Relaxed structures: LaScO3

The amount of Ti in LaScO3 was varied, by putting it in place of one Sc atom in cells of 40 and 20 atoms. In each cell the atoms and the lattice relaxed.

Ti substituting for Sc in LaScO3 (Pnma), 12.5% Ti, spin-polarized, relaxed in PBEsol:
{"group": "P-1", "cell": {"a": 8.04, "b": 8.052, "c": 9.779, "alpha": 113.99, "beta": 113.46, "gamma": 91.09}, "sites": [["La", "2i", 0.0959, 0.6422, 0.752], ["La", "2i", 0.1059, 0.1611, 0.7556], ["La", "2i", 0.3915, 0.3491, 0.2502], ["La", "2i", 0.4037, 0.8568, 0.2499], ["O", "2i", 0.0266, 0.3243, 0.5555], ["O", "2i", 0.0582, 0.0921, 0.25], ["O", "2i", 0.0674, 0.2782, 0.0485], ["O", "2i", 0.158, 0.6772, 0.2437], ["O", "2i", 0.2225, 0.5223, 0.9537], ["O", "2i", 0.2295, 0.0249, 0.5521], ["O", "2i", 0.27, 0.4723, 0.4473], ["O", "2i", 0.2769, 0.9829, 0.0545], ["O", "2i", 0.3424, 0.8056, 0.7499], ["O", "2i", 0.4282, 0.223, 0.946], ["O", "2i", 0.4385, 0.4087, 0.7504], ["O", "2i", 0.4742, 0.1772, 0.4484], ["Sc", "1a", 0, 0, 0], ["Sc", "1d", 0.5, 0, 0], ["Sc", "1e", 0.5, 0.5, 0], ["Sc", "2i", 0.2483, 0.2484, 0.4997], ["Sc", "2i", 0.2504, 0.7499, 0.5012], ["Ti", "1c", 0, 0.5, 0]]}

Ti substituting for Sc in LaScO3 (Pnma), 25% Ti, spin-polarized, relaxed in PBEsol:
20
Lattice="-0.0036 5.6275 0.0091 5.719 -0.0036 0.0359 -0.0501 -0.013 -7.9776" pbc="T T T"
O 1.65 3.986 -7.581
O 4.45 4.465 -7.55
O 2.689 0.512 -6.01
La 3.086 2.867 -5.975
La 0.253 5.561 -6.01
O 5.51 2.258 -5.948
O 1.678 3.946 -4.397
O 4.53 4.476 -4.362
Sc 2.834 -0.008 -3.971
Sc -0.027 2.807 -3.984
O 1.135 1.134 -3.57
O 3.987 1.665 -3.535
La 2.58 2.744 -1.958
O 0.155 3.353 -1.985
La 5.412 0.049 -1.923
O 2.976 5.099 -1.922
O 1.215 1.146 -0.382
O 4.016 1.625 -0.351
Ti 2.859 -0.002 0.018
Sc -0.002 2.814 0.005
